Relaxed structures: SnMoS4

Biaxial strain was applied to a sheet of SnMoS4 in its plane. Positive strain is tensile. Only the atoms relaxed in the strained cells.

A sheet of SnMoS4, -1% biaxial strain in its plane, relaxed in PBE (VASP):
6
Lattice="6.2496 0 0 0 3.3117 0 0 0 16.1667" pbc="T T F"
S 2.38 0 6.496
S 5.1 1.656 6.526
Mo 4.206 0 8.069
Sn 1.066 1.656 8.069
S 2.38 0 9.642
S 5.1 1.656 9.611

A sheet of SnMoS4, +1% biaxial strain in its plane, relaxed in PBE (VASP):
6
Lattice="6.3759 0 0 0 3.3786 0 0 0 16.1667" pbc="T T F"
S 2.452 0 6.502
S 5.176 1.689 6.546
Mo 4.276 0 8.069
Sn 1.11 1.689 8.069
S 2.452 0 9.635
S 5.176 1.689 9.591

A sheet of SnMoS4, +2% biaxial strain in its plane, relaxed in PBE (VASP):
6
Lattice="6.439 0 0 0 3.412 0 0 0 16.1667" pbc="T T F"
S 2.489 0 6.504
S 5.211 1.706 6.555
Mo 4.31 0 8.069
Sn 1.136 1.706 8.069
S 2.489 0 9.633
S 5.211 1.706 9.582
